Relaxed structures: BiTe

Biaxial strain was applied to BiTe in the (0001) plane. Positive strain is tensile. The atoms and the rest of the lattice relaxed, so that the only stress is the imposed one.

BiTe (P-3m1), -1.2% biaxial strain in the (0001) plane, relaxed in PBE+D3(BJ) (VASP):
{"group": "P-3m1", "cell": {"a": 4.372, "c": 24.153}, "sites": [["Bi", "2c", 0, 0, 0.1243], ["Bi", "2d", "1/3", "2/3", 0.2915], ["Bi", "2d", "1/3", "2/3", 0.5354], ["Te", "2c", 0, 0, 0.3642], ["Te", "2d", "1/3", "2/3", 0.0524], ["Te", "2d", "1/3", "2/3", 0.7916]]}

BiTe (P-3m1), +1.2% biaxial strain in the (0001) plane, relaxed in PBE+D3(BJ) (VASP):
{"group": "P-3m1", "cell": {"a": 4.478, "c": 23.518}, "sites": [["Bi", "2c", 0, 0, 0.1239], ["Bi", "2d", "1/3", "2/3", 0.2916], ["Bi", "2d", "1/3", "2/3", 0.5353], ["Te", "2c", 0, 0, 0.364], ["Te", "2d", "1/3", "2/3", 0.0524], ["Te", "2d", "1/3", "2/3", 0.7916]]}
